Relaxed structures: Sc3AsS2

One point defect at a time was put into Sc3AsS2: S interstitial; As interstitial. The perfect cell has 30 atoms. Its lattice was held, and the atoms relaxed.

Sc3AsS2 (Immm), relaxed in r2SCAN:
{"group": "Immm", "cell": {"a": 3.751, "b": 5.307, "c": 11.238}, "sites": [["As", "2d", 0, 0.5, 0], ["S", "4j", 0, 0.5, 0.3336], ["Sc", "2a", 0, 0, 0], ["Sc", "4i", 0, 0, 0.3315]]}

Sc3AsS2 (Immm), relaxed in r2SCAN+rVV10:
{"group": "Immm", "cell": {"a": 3.74, "b": 5.291, "c": 11.203}, "sites": [["As", "2d", 0, 0.5, 0], ["S", "4j", 0, 0.5, 0.3337], ["Sc", "2a", 0, 0, 0], ["Sc", "4i", 0, 0, 0.3313]]}

A neutral S interstitial in Sc3AsS2 (Immm), 30-atom cell, relaxed in r2SCAN:
31
Lattice="-5.6268 -2.6537 -5.6188 -5.6268 -2.6537 5.6188 -7.5025 5.3075 0" pbc="T T T"
As -9.39 0.007 -5.604
S -11.244 2.459 -3.75
S -7.524 -2.459 -3.743
Sc -11.276 -0.072 -3.714
Sc -7.478 0.083 -3.747
S -5.479 0.063 -2.029
Sc -9.392 -2.643 -1.912
Sc -5.578 -2.622 -1.924
S -9.359 -0.004 -1.898
Sc -9.396 2.626 -1.852
S -13.075 0.011 -1.785
Sc -7.207 0.011 -0.292
As -11.327 -2.653 -0.091
As -7.446 -2.701 -0.065
Sc -3.725 0.023 -0.056
Sc -15.015 -0.006 0.021
Sc -0.065 -0.027 0.029
As -11.266 2.685 0.021
Sc -11.047 0.004 0.179
As -7.669 2.592 0.175
S -8.767 -0.812 1.306
Sc -9.394 -3.057 1.829
S -5.592 -0.024 1.837
S -13.153 0.034 1.894
Sc -13.122 2.65 1.901
Sc -9.457 3.044 2.006
S -9.88 0.728 2.377
Sc -7.659 -0.013 3.579
S -7.497 -2.702 3.726
S -11.36 2.744 3.854
Sc -11.503 0.031 3.972

A neutral S interstitial in Sc3AsS2 (Immm), 30-atom cell, relaxed in PBEsol:
31
Lattice="-5.5603 -2.6227 -5.5492 -5.5603 -2.6227 5.5492 -7.4136 5.2452 0" pbc="T T T"
As -9.276 0.006 -5.54
S -7.433 -2.407 -3.703
Sc -11.142 -0.082 -3.652
Sc -7.389 0.097 -3.682
S -11.112 2.411 -3.712
S -5.399 0.065 -2.008
Sc -9.281 -2.612 -1.905
Sc -5.507 -2.582 -1.917
S -9.249 -0.007 -1.868
Sc -9.287 2.592 -1.859
S -12.92 0.014 -1.747
Sc -7.115 0.019 -0.3
As -11.191 -2.629 -0.093
As -7.363 -2.649 -0.054
Sc -3.681 0.02 -0.051
Sc -14.841 -0.008 0.025
As -11.123 2.65 0.03
Sc -7.471 5.212 0.03
Sc -10.944 0 0.154
As -7.601 2.553 0.188
S -8.677 -0.795 1.28
Sc -9.277 -3.039 1.817
S -5.532 -0.031 1.806
S -12.992 0.042 1.861
Sc -12.963 2.62 1.902
Sc -9.334 3.035 2.025
S -9.763 0.717 2.337
Sc -7.556 -0.013 3.519
S -7.411 -2.667 3.681
S -11.21 2.689 3.807
Sc -11.384 0.018 3.919

A neutral S interstitial in Sc3AsS2 (Immm), 30-atom cell, relaxed in r2SCAN+rVV10:
31
Lattice="-5.6099 -2.6453 -5.6016 -5.6099 -2.6453 5.6016 -7.4799 5.2906 0" pbc="T T T"
As -9.361 0.007 -5.587
S -7.502 -2.446 -3.733
Sc -11.242 -0.076 -3.7
Sc -7.455 0.087 -3.731
S -11.209 2.447 -3.74
S -5.459 0.064 -2.024
Sc -9.363 -2.635 -1.909
Sc -5.56 -2.612 -1.922
S -9.332 -0.005 -1.891
Sc -9.368 2.617 -1.851
S -13.036 0.011 -1.777
Sc -7.184 0.012 -0.294
As -7.423 -2.69 -0.065
As -11.292 -2.645 -0.091
Sc -3.715 0.023 -0.056
Sc -14.971 -0.006 0.021
Sc -0.065 -0.028 0.031
As -11.231 2.676 0.022
Sc -11.022 0.004 0.173
As -7.65 2.582 0.177
S -8.743 -0.807 1.302
Sc -9.364 -3.05 1.825
S -5.577 -0.026 1.83
S -13.113 0.036 1.886
Sc -13.083 2.642 1.899
Sc -9.426 3.039 2.007
S -9.85 0.725 2.368
Sc -7.632 -0.014 3.568
S -7.474 -2.693 3.714
S -11.323 2.73 3.842
Sc -11.472 0.029 3.959

A neutral As interstitial in Sc3AsS2 (Immm), 30-atom cell, relaxed in r2SCAN:
31
Lattice="-5.6268 -2.6537 -5.6188 -5.6268 -2.6537 5.6188 -7.5025 5.3075 0" pbc="T T T"
S -7.473 -2.493 -3.782
Sc -11.221 -0.132 -3.764
Sc -7.435 0.037 -3.801
S -11.188 2.374 -3.798
S -5.42 0.001 -2.084
S -9.309 -0.035 -1.964
Sc -13.026 2.63 -1.974
Sc -9.344 -2.655 -1.944
Sc -9.339 2.573 -1.9
S -13.039 -0.033 -1.842
Sc -7.125 0.025 -0.365
As -11.273 -2.7 -0.129
As -7.403 -2.731 -0.098
Sc -3.667 -0.019 -0.097
Sc -14.966 -0.063 -0.033
As -11.218 2.646 -0.026
Sc -7.517 5.254 -0.012
Sc -11.033 -0.034 0.106
As -7.616 2.577 0.13
As -8.737 -0.861 1.254
Sc -9.359 -3.175 1.822
S -5.517 -0.066 1.793
S -13.105 -0.005 1.842
Sc -13.078 2.617 1.856
Sc -9.41 3.025 1.951
S -9.84 0.707 2.333
Sc -7.58 -0.066 3.543
S -7.437 -2.765 3.697
S -11.31 2.713 3.803
Sc -11.456 -0.015 3.923
As -9.34 -0.041 5.578

A neutral As interstitial in Sc3AsS2 (Immm), 30-atom cell, relaxed in PBEsol:
31
Lattice="-5.5603 -2.6227 -5.5492 -5.5603 -2.6227 5.5492 -7.4136 5.2452 0" pbc="T T T"
S -11.058 2.32 -3.76
S -7.384 -2.438 -3.74
Sc -11.088 -0.148 -3.7
Sc -7.346 0.054 -3.735
S -5.333 0.01 -2.072
Sc -12.862 2.602 -1.969
Sc -9.235 -2.622 -1.938
S -9.198 -0.037 -1.928
Sc -9.23 2.54 -1.903
S -12.883 -0.034 -1.807
Sc -7.024 0.02 -0.377
As -11.138 -2.668 -0.127
As -7.307 -2.695 -0.103
Sc -3.624 -0.022 -0.093
Sc -14.792 -0.065 -0.028
As -11.075 2.615 -0.016
Sc -7.428 5.188 -0.006
Sc -10.929 -0.027 0.094
As -7.551 2.533 0.148
As -8.645 -0.861 1.215
Sc -9.224 -3.165 1.801
S -5.463 -0.077 1.761
S -12.946 0.003 1.813
Sc -12.923 2.584 1.856
Sc -9.297 3.018 1.978
S -9.726 0.711 2.304
Sc -7.487 -0.064 3.48
S -7.354 -2.725 3.651
S -11.175 2.671 3.766
Sc -11.339 -0.008 3.872
As -9.228 -0.041 5.505

A neutral As interstitial in Sc3AsS2 (Immm), 30-atom cell, relaxed in r2SCAN+rVV10:
31
Lattice="-5.6099 -2.6453 -5.6016 -5.6099 -2.6453 5.6016 -7.4799 5.2906 0" pbc="T T T"
S -7.451 -2.48 -3.771
Sc -11.188 -0.136 -3.75
Sc -7.411 0.042 -3.785
S -11.155 2.362 -3.788
S -5.4 0.004 -2.08
S -9.282 -0.036 -1.956
Sc -12.986 2.623 -1.971
Sc -9.316 -2.647 -1.94
Sc -9.311 2.564 -1.899
S -12.999 -0.034 -1.834
Sc -7.101 0.024 -0.366
As -11.24 -2.692 -0.129
As -7.379 -2.722 -0.1
Sc -3.657 -0.019 -0.097
Sc -14.921 -0.063 -0.033
As -11.183 2.638 -0.025
Sc -7.494 5.236 -0.01
Sc -11.005 -0.033 0.104
As -7.598 2.566 0.132
As -8.713 -0.859 1.247
Sc -9.326 -3.168 1.816
S -5.503 -0.068 1.787
S -13.065 -0.003 1.835
Sc -13.039 2.608 1.853
Sc -9.38 3.019 1.953
S -9.811 0.707 2.326
Sc -7.557 -0.068 3.53
S -7.415 -2.755 3.685
S -11.276 2.702 3.793
Sc -11.424 -0.015 3.911
As -9.311 -0.04 5.561
